Relaxed structures: LaY5Sb6

Films of LaY5Sb6 with (010) faces were cut to different thicknesses. Each has the bulk's composition, and bare surfaces. Indices refer to the conventional cell of the ordered crystal (C2/m). On the cubic axes of the simpler crystal in which Y and La aren't told apart, (010) is of the type {110}. The in-plane lattice was held at the bulk's, and all atoms relaxed.

The (010) surface of LaY5Sb6 (C2/m), 6.5 Å film, relaxed in r2SCAN:
12
Lattice="7.6829 -0.0011 0 -2.563 7.2395 0 0 0 17.4607" pbc="T T F"
Sb 5.076 1.745 6.36
Sb 0.044 5.494 6.36
Y 0 0 6.701
Y 2.56 3.619 6.701
Y 3.841 -0.001 8.73
Sb 1.329 1.775 8.73
La -1.281 3.62 8.73
Sb 3.791 5.463 8.73
Y 0 0 10.76
Y 2.56 3.619 10.76
Sb 5.076 1.745 11.101
Sb 0.044 5.494 11.101

The (010) surface of LaY5Sb6 (C2/m), 6.5 Å film, relaxed in PBEsol:
12
Lattice="7.5616 -0.0052 0 -2.5264 7.1247 0 0 0 17.4607" pbc="T T F"
Sb 4.99 1.707 6.379
Sb 0.045 5.412 6.379
Y 0 0 6.716
Y 2.518 3.56 6.716
Y 3.781 -0.003 8.73
Sb 1.305 1.747 8.73
La -1.263 3.562 8.73
Sb 3.73 5.372 8.73
Y 0 0 10.745
Y 2.518 3.56 10.745
Sb 4.99 1.707 11.082
Sb 0.045 5.412 11.082

The (010) surface of LaY5Sb6 (C2/m), 13.1 Å film, relaxed in r2SCAN:
24
Lattice="7.6829 -0.0011 0 -2.563 7.2395 0 0 0 24.0105" pbc="T T F"
Sb 5.075 1.746 6.297
Sb 0.045 5.493 6.297
Y 0 0 6.718
Y 2.56 3.619 6.724
Y 3.841 -0.001 8.576
La -1.281 3.62 8.554
Sb 1.326 1.77 8.72
Sb 3.794 5.468 8.72
Sb 5.103 1.78 10.91
Sb 0.017 5.458 10.91
Y 0 0 10.994
Y 2.56 3.619 10.961
Y 3.841 -0.001 13.05
Y -1.281 3.62 13.017
Sb 1.298 1.839 13.101
Sb 3.822 5.4 13.101
Sb 5.075 1.849 15.29
Sb 0.045 5.39 15.29
Y 2.56 3.619 15.434
La 0 0 15.456
Y 3.841 -0.001 17.286
Y -1.281 3.62 17.293
Sb 1.326 1.873 17.713
Sb 3.794 5.365 17.713

The (010) surface of LaY5Sb6 (C2/m), 13.1 Å film, relaxed in PBEsol:
24
Lattice="7.5616 -0.0052 0 -2.5264 7.1247 0 0 0 24.0105" pbc="T T F"
Sb 4.979 1.692 6.342
Sb 0.056 5.427 6.342
Y 0 0 6.792
Y 2.518 3.56 6.8
La -1.263 3.562 8.615
Y 3.781 -0.003 8.671
Sb 1.301 1.742 8.788
Sb 3.734 5.377 8.788
Sb 5.024 1.754 10.91
Sb 0.011 5.366 10.91
Y 0 0 11.001
Y 2.518 3.56 10.97
Y 3.781 -0.003 13.04
Y -1.263 3.562 13.009
Sb 1.274 1.803 13.1
Sb 3.761 5.316 13.1
Sb 4.997 1.815 15.222
Sb 0.038 5.305 15.222
Y 2.518 3.56 15.339
La 0 0 15.395
Y 3.781 -0.003 17.211
Y -1.263 3.562 17.218
Sb 1.32 1.865 17.669
Sb 3.716 5.254 17.669

The (010) surface of LaY5Sb6 (C2/m), 19.6 Å film, relaxed in r2SCAN:
36
Lattice="7.6829 -0.0011 0 -2.563 7.2395 0 0 0 30.5602" pbc="T T F"
Sb 5.072 1.741 6.238
Sb 0.048 5.497 6.238
Y 0 0 6.653
Y 2.56 3.619 6.663
La -1.281 3.62 8.537
Y 3.841 -0.001 8.561
Sb 1.325 1.769 8.659
Sb 3.795 5.47 8.659
Y 0 0 10.92
Sb 5.101 1.775 10.867
Y 2.56 3.619 10.88
Sb 0.019 5.463 10.867
Sb 1.305 1.847 13.021
Y -1.281 3.62 13.045
Sb 3.815 5.391 13.021
Y 3.841 -0.001 13.084
La 0 0 15.28
Sb 5.081 1.855 15.28
Y 2.56 3.619 15.28
Sb 0.039 5.383 15.28
Y 3.841 -0.001 17.476
Sb 1.305 1.847 17.539
Y -1.281 3.62 17.516
Sb 3.815 5.391 17.539
Y 0 0 19.64
Sb 5.101 1.775 19.693
Y 2.56 3.619 19.681
Sb 0.019 5.463 19.693
Sb 1.325 1.769 21.901
Sb 3.795 5.47 21.901
Y 3.841 -0.001 21.999
La -1.281 3.62 22.023
Y 0 0 23.907
Y 2.56 3.619 23.897
Sb 5.072 1.741 24.323
Sb 0.048 5.497 24.323

The (010) surface of LaY5Sb6 (C2/m), 19.6 Å film, relaxed in PBEsol:
36
Lattice="7.5616 -0.0052 0 -2.5264 7.1247 0 0 0 30.5602" pbc="T T F"
Sb 4.978 1.691 6.342
Sb 0.058 5.429 6.342
Y 0 0 6.768
Y 2.518 3.56 6.782
La -1.263 3.562 8.642
Y 3.781 -0.003 8.693
Sb 1.299 1.739 8.77
Sb 3.736 5.38 8.77
Sb 5.021 1.749 10.927
Y 2.518 3.56 10.938
Sb 0.014 5.371 10.927
Y 0 0 10.985
Y 3.781 -0.003 13.124
Sb 1.285 1.817 13.058
Y -1.263 3.562 13.082
Sb 3.75 5.302 13.058
La 0 0 15.28
Sb 5.002 1.822 15.28
Y 2.518 3.56 15.28
Sb 0.033 5.297 15.28
Y 3.781 -0.003 17.437
Sb 1.285 1.817 17.502
Y -1.263 3.562 17.478
Sb 3.75 5.302 17.502
Y 0 0 19.575
Sb 5.021 1.749 19.633
Y 2.518 3.56 19.622
Sb 0.014 5.371 19.633
Sb 1.299 1.739 21.791
Sb 3.736 5.38 21.791
Y 3.781 -0.003 21.867
La -1.263 3.562 21.919
Y 0 0 23.792
Y 2.518 3.56 23.778
Sb 4.978 1.691 24.218
Sb 0.058 5.429 24.218
